Relaxed structures: CaNiSi2

In CaNiSi2, a fraction x of the Ni atoms was replaced by Cu. Every composition used one cell of 16 atoms with 4 of these sites, and the atoms and the lattice relaxed.

CaNiSi2 (Cmcm), relaxed in PBEsol (doubtful: the k-mesh, or the interpolation on it, may be too coarse):
{"group": "Cmcm", "cell": {"a": 3.86, "b": 6.663, "c": 10.455}, "sites": [["Ca", "4c", 0, 0.3324, 0.75], ["Ni", "4a", 0, 0, 0], ["Si", "8f", 0, 0.3338, 0.0629]]}

CaNiSi2 (Cmcm), relaxed in r2SCAN (doubtful: the k-mesh, or the interpolation on it, may be too coarse):
{"group": "Cmcm", "cell": {"a": 3.868, "b": 6.677, "c": 10.653}, "sites": [["Ca", "4c", 0, 0.3325, 0.75], ["Ni", "4a", 0, 0, 0], ["Si", "8f", 0, 0.3338, 0.0607]]}

CaNiSi2 (Cmcm), relaxed in HSE06 (doubtful: the k-mesh, or the interpolation on it, may be too coarse):
{"group": "Cmcm", "cell": {"a": 3.872, "b": 6.676, "c": 10.701}, "sites": [["Ca", "4c", 0, 0.3321, 0.75], ["Ni", "4a", 0, 0, 0], ["Si", "8f", 0, 0.3341, 0.06]]}

CaNiSi2 (Cmcm), relaxed in HISS (doubtful: the k-mesh, or the interpolation on it, may be too coarse):
{"group": "Cmcm", "cell": {"a": 3.859, "b": 6.655, "c": 10.706}, "sites": [["Ca", "4c", 0, 0.3322, 0.75], ["Ni", "4a", 0, 0, 0], ["Si", "8f", 0, 0.334, 0.0585]]}

Ca4CuNi3Si8 (C2/m), relaxed in r2SCAN:
{"group": "C2/m", "cell": {"a": 22.569, "b": 3.863, "c": 6.71, "beta": 107.22}, "sites": [["Ca", "4i", 0.1258, 0.5, 0.9592], ["Ca", "4i", 0.1274, 0, 0.4622], ["Cu", "2a", 0, 0, 0], ["Ni", "2d", 0, 0.5, 0.5], ["Ni", "4i", 0.2498, 0.5, 0.7498], ["Si", "4i", 0.0322, 0, 0.6934], ["Si", "4i", 0.0331, 0.5, 0.2072], ["Si", "4i", 0.22, 0, 0.8876], ["Si", "4i", 0.2202, 0.5, 0.3864]]}

Ca4CuNi3Si8 (C2/m), relaxed in HSE06:
{"group": "C2/m", "cell": {"a": 22.659, "b": 3.869, "c": 6.717, "beta": 107.17}, "sites": [["Ca", "4i", 0.1259, 0.5, 0.9593], ["Ca", "4i", 0.1277, 0, 0.4622], ["Cu", "2a", 0, 0, 0], ["Ni", "2d", 0, 0.5, 0.5], ["Ni", "4i", 0.2498, 0.5, 0.7499], ["Si", "4i", 0.032, 0, 0.6921], ["Si", "4i", 0.0328, 0.5, 0.2078], ["Si", "4i", 0.2203, 0, 0.8878], ["Si", "4i", 0.2205, 0.5, 0.3866]]}

Ca4CuNi3Si8 (C2/m), relaxed in HISS:
{"group": "C2/m", "cell": {"a": 22.681, "b": 3.855, "c": 6.695, "beta": 107.09}, "sites": [["Ca", "4i", 0.126, 0.5, 0.9596], ["Ca", "4i", 0.1279, 0, 0.4625], ["Cu", "2a", 0, 0, 0], ["Ni", "2d", 0, 0.5, 0.5], ["Ni", "4i", 0.2498, 0.5, 0.7499], ["Si", "4i", 0.0314, 0, 0.6916], ["Si", "4i", 0.0322, 0.5, 0.2073], ["Si", "4i", 0.221, 0, 0.8885], ["Si", "4i", 0.2212, 0.5, 0.3874]]}

Ca2CuNiSi4 (Imm2), relaxed in r2SCAN (doubtful: the k-mesh, or the interpolation on it, may be too coarse):
{"group": "Imm2", "cell": {"a": 3.862, "b": 21.81, "c": 6.74}, "sites": [["Ca", "2a", 0, 0, 0.3369], ["Ca", "2b", 0, 0.5, 0.3344], ["Ca", "4d", 0, 0.2518, 0.6643], ["Cu", "4d", 0, 0.1252, 0], ["Ni", "4d", 0, 0.3752, 0.0001], ["Si", "4d", 0, 0.0931, 0.6623], ["Si", "4d", 0, 0.1567, 0.3389], ["Si", "4d", 0, 0.3422, 0.3246], ["Si", "4d", 0, 0.4076, 0.6741]]}

Ca2CuNiSi4 (Imm2), relaxed in HSE06 (doubtful: the k-mesh, or the interpolation on it, may be too coarse):
{"group": "Imm2", "cell": {"a": 3.866, "b": 21.91, "c": 6.761}, "sites": [["Ca", "2a", 0, 0, 0.335], ["Ca", "2b", 0, 0.5, 0.337], ["Ca", "4d", 0, 0.2479, 0.6639], ["Cu", "4d", 0, 0.3748, 0], ["Ni", "4d", 0, 0.1248, 0.0001], ["Si", "4d", 0, 0.0927, 0.6754], ["Si", "4d", 0, 0.1575, 0.3232], ["Si", "4d", 0, 0.3435, 0.3397], ["Si", "4d", 0, 0.4066, 0.6617]]}

Ca2CuNiSi4 (Imm2), relaxed in HISS (doubtful: the k-mesh, or the interpolation on it, may be too coarse):
{"group": "Imm2", "cell": {"a": 3.851, "b": 21.962, "c": 6.737}, "sites": [["Ca", "2a", 0, 0, 0.3351], ["Ca", "2b", 0, 0.5, 0.3372], ["Ca", "4d", 0, 0.2479, 0.6639], ["Cu", "4d", 0, 0.3748, 0], ["Ni", "4d", 0, 0.1248, 0.0001], ["Si", "4d", 0, 0.0933, 0.6755], ["Si", "4d", 0, 0.1569, 0.3231], ["Si", "4d", 0, 0.3441, 0.3396], ["Si", "4d", 0, 0.406, 0.6617]]}

Ca4Cu3NiSi8 (C2/m), relaxed in r2SCAN (doubtful: the k-mesh, or the interpolation on it, may be too coarse):
{"group": "C2/m", "cell": {"a": 23.038, "b": 3.878, "c": 6.749, "beta": 106.96}, "sites": [["Ca", "4i", 0.1224, 0.5, 0.9565], ["Ca", "4i", 0.1244, 0, 0.4599], ["Cu", "2a", 0, 0, 0], ["Cu", "4i", 0.2497, 0.5, 0.7497], ["Ni", "2d", 0, 0.5, 0.5], ["Si", "4i", 0.0314, 0, 0.6927], ["Si", "4i", 0.0323, 0.5, 0.2066], ["Si", "4i", 0.2154, 0, 0.8834], ["Si", "4i", 0.2156, 0.5, 0.3821]]}

Ca4Cu3NiSi8 (C2/m), relaxed in HSE06 (doubtful: the k-mesh, or the interpolation on it, may be too coarse):
{"group": "C2/m", "cell": {"a": 23.121, "b": 3.889, "c": 6.776, "beta": 106.96}, "sites": [["Ca", "4i", 0.1223, 0.5, 0.9568], ["Ca", "4i", 0.1246, 0, 0.4602], ["Cu", "2a", 0, 0, 0], ["Cu", "4i", 0.2495, 0.5, 0.7496], ["Ni", "2d", 0, 0.5, 0.5], ["Si", "4i", 0.0311, 0, 0.6916], ["Si", "4i", 0.032, 0.5, 0.2076], ["Si", "4i", 0.2155, 0, 0.8838], ["Si", "4i", 0.2158, 0.5, 0.3822]]}

Ca4Cu3NiSi8 (C2/m), relaxed in HISS (doubtful: the k-mesh, or the interpolation on it, may be too coarse):
{"group": "C2/m", "cell": {"a": 23.177, "b": 3.874, "c": 6.749, "beta": 106.85}, "sites": [["Ca", "4i", 0.1221, 0.5, 0.9567], ["Ca", "4i", 0.1245, 0, 0.46], ["Cu", "2a", 0, 0, 0], ["Cu", "4i", 0.2495, 0.5, 0.7496], ["Ni", "2d", 0, 0.5, 0.5], ["Si", "4i", 0.0306, 0, 0.691], ["Si", "4i", 0.0314, 0.5, 0.2071], ["Si", "4i", 0.216, 0, 0.8843], ["Si", "4i", 0.2163, 0.5, 0.3827]]}

CaCuSi2 (Cmcm), relaxed in PBEsol:
{"group": "Cmcm", "cell": {"a": 3.908, "b": 6.73, "c": 10.874}, "sites": [["Ca", "4c", 0, 0.3318, 0.75], ["Cu", "4a", 0, 0, 0], ["Si", "8f", 0, 0.3345, 0.0694]]}

CaCuSi2 (Cmcm), relaxed in r2SCAN:
{"group": "Cmcm", "cell": {"a": 3.911, "b": 6.739, "c": 11.113}, "sites": [["Ca", "4c", 0, 0.3318, 0.75], ["Cu", "4a", 0, 0, 0], ["Si", "8f", 0, 0.3345, 0.068]]}

CaCuSi2 (Cmcm), relaxed in HSE06:
{"group": "Cmcm", "cell": {"a": 3.931, "b": 6.771, "c": 11.144}, "sites": [["Ca", "4c", 0, 0.3318, 0.75], ["Cu", "4a", 0, 0, 0], ["Si", "8f", 0, 0.3346, 0.0678]]}

CaCuSi2 (Cmcm), relaxed in HISS:
{"group": "Cmcm", "cell": {"a": 3.915, "b": 6.744, "c": 11.17}, "sites": [["Ca", "4c", 0, 0.3318, 0.75], ["Cu", "4a", 0, 0, 0], ["Si", "8f", 0, 0.3346, 0.0668]]}
